Relaxed structures: ReSSe

One point defect at a time was put into ReSSe: S-on-Se antisite; Re vacancy; H interstitial. The perfect cell has 24 atoms. Its lattice was held, and the atoms relaxed.

A neutral S-on-Se antisite in ReSSe (I-4m2), 24-atom cell, relaxed in r2SCAN (VASP):
24
Lattice="-4.8515 0 -4.8515 -4.8515 0 4.8515 0 9.7029 0" pbc="T T T"
Re -3.871 8.703 -3.871
S -3.561 1.284 -3.561
Se -6.095 3.594 -3.591
Se -3.601 6.1 -3.601
Se -6.109 1.256 -1.257
S -1.3 1.27 -1.3
S -3.539 3.561 -1.283
S -6.12 6.149 -1.269
S -1.329 6.184 -1.329
Se -3.607 8.453 -1.262
Se -8.442 3.594 -1.244
Re -5.827 3.865 -0.975
Re -3.833 5.852 -0.984
Re -1.002 8.685 -1.002
Re -0.993 0.978 0.985
Re -3.851 3.868 1
Re -5.836 5.852 1.019
Se -6.114 8.453 1.245
Se -3.597 1.258 1.255
S -6.134 3.561 1.312
S -3.54 6.15 1.312
S -1.302 8.393 1.29
S -3.562 8.393 3.549
Re -3.867 0.978 3.858

A neutral S-on-Se antisite in ReSSe (I-4m2), 24-atom cell, relaxed in PBEsol (VASP):
24
Lattice="-4.8069 0 -4.8069 -4.8069 0 4.8069 0 9.6125 0" pbc="T T T"
Re -3.833 8.619 -3.833
Se -6.032 3.565 -3.561
Se -3.574 6.036 -3.574
S -3.513 1.287 -3.513
S -1.304 1.272 -1.304
S -3.49 3.512 -1.285
S -6.079 6.107 -1.272
S -1.32 6.13 -1.32
Se -6.046 1.238 -1.239
Se -8.368 3.565 -1.225
Se -3.582 8.382 -1.244
Re -5.775 3.826 -0.968
Re -3.794 5.801 -0.978
Re -0.996 8.6 -0.996
Re -0.987 0.971 0.979
Re -3.812 3.83 0.995
Re -5.784 5.801 1.013
Se -3.57 1.241 1.237
Se -6.051 8.382 1.225
S -6.091 3.512 1.317
S -3.491 6.108 1.316
S -1.306 8.299 1.294
S -3.513 8.299 3.501
Re -3.828 0.971 3.82

A neutral Re vacancy in ReSSe (I-4m2), 24-atom cell, relaxed in r2SCAN (VASP):
23
Lattice="-4.8515 0 -4.8515 -4.8515 0 4.8515 0 9.7029 0" pbc="T T T"
S -3.641 1.301 -3.641
S -5.946 8.498 -3.605
Se -3.525 6.157 -3.525
S -1.362 1.308 -1.362
Se -6.147 1.246 -1.295
S -3.567 3.528 -1.304
S -6.13 6.149 -1.278
Se -1.235 6.097 -1.235
Se -3.58 8.381 -1.147
S -8.457 8.498 -1.094
Re -1.079 8.727 -1.079
Re -5.843 3.858 -0.992
Re -3.845 5.817 -0.967
Re -1.028 0.99 0.917
Re -3.866 3.846 0.985
Re -5.818 5.817 1.007
Se -3.615 1.243 1.237
S -6.156 3.528 1.285
Se -1.269 3.62 1.254
S -3.534 6.123 1.318
Se -5.999 8.381 1.272
Se -3.597 3.62 3.583
Re -3.934 0.99 3.824

A neutral Re vacancy in ReSSe (I-4m2), 24-atom cell, relaxed in PBEsol (VASP):
23
Lattice="-4.8069 0 -4.8069 -4.8069 0 4.8069 0 9.6125 0" pbc="T T T"
S -3.573 1.26 -3.573
S -5.862 8.387 -3.557
Se -3.518 6.111 -3.518
S -1.352 1.318 -1.352
Se -6.081 1.228 -1.274
S -3.521 3.484 -1.313
S -6.098 6.104 -1.291
Se -1.23 6.047 -1.23
Se -3.565 8.326 -1.139
S -8.364 8.387 -1.055
Re -1.067 8.651 -1.067
Re -5.795 3.818 -0.988
Re -3.816 5.772 -0.972
Re -1.008 0.98 0.919
Re -3.832 3.807 0.975
Re -5.779 5.772 0.991
Se -3.58 1.218 1.227
Se -1.248 3.588 1.233
Se -5.946 8.326 1.242
S -6.12 3.484 1.285
S -3.498 6.086 1.309
Se -3.573 3.588 3.559
Re -3.888 0.98 3.799

A neutral H interstitial in ReSSe (I-4m2), 24-atom cell, spin-polarized, relaxed in r2SCAN (VASP):
25
Lattice="-4.8515 0 -4.8515 -4.8515 0 4.8515 0 9.7029 0" pbc="T T T"
Se -6.08 1.322 -1.267
S -3.514 3.638 -1.337
S -6.117 6.224 -1.325
Se -3.578 8.512 -1.274
Re -5.782 3.945 -1.008
Re -3.84 5.917 -1.011
Re -3.843 3.945 0.931
Re -0.969 1.043 0.969
Re -5.807 5.913 0.955
Re -8.702 8.779 0.97
Se -3.584 1.322 1.228
Se -1.228 3.654 1.228
Se -8.414 6.182 1.234
Se -6.087 8.516 1.236
S -8.39 1.349 1.284
S -6.116 3.63 1.264
S -3.526 6.224 1.265
S -1.282 8.469 1.282
S -6.135 1.349 3.539
Se -3.491 3.577 3.491
S -3.541 8.459 3.541
Se -6.086 6.182 3.562
Re -3.859 1.022 3.859
Re -5.821 8.779 3.851
H -4.345 4.48 4.345

A neutral H interstitial in ReSSe (I-4m2), 24-atom cell, spin-polarized, relaxed in PBEsol (VASP):
25
Lattice="-4.8069 0 -4.8069 -4.8069 0 4.8069 0 9.6125 0" pbc="T T T"
Se -6.017 1.302 -1.251
S -3.465 3.587 -1.342
S -6.075 6.18 -1.329
Se -3.551 8.438 -1.256
Re -5.734 3.903 -1.004
Re -3.802 5.862 -1.005
Re -3.803 3.903 0.927
Re -5.756 5.858 0.949
Re -0.961 1.036 0.961
Re -8.618 8.693 0.962
Se -3.556 1.302 1.21
Se -1.21 3.625 1.21
Se -8.341 6.116 1.216
Se -6.025 8.441 1.218
S -8.296 1.351 1.285
S -6.075 3.579 1.268
S -3.478 6.18 1.268
S -1.284 8.374 1.284
S -6.092 1.351 3.489
Se -3.46 3.547 3.46
Se -6.023 6.116 3.534
S -3.491 8.364 3.491
Re -3.818 1.017 3.818
Re -5.769 8.693 3.812
H -4.333 4.481 4.333
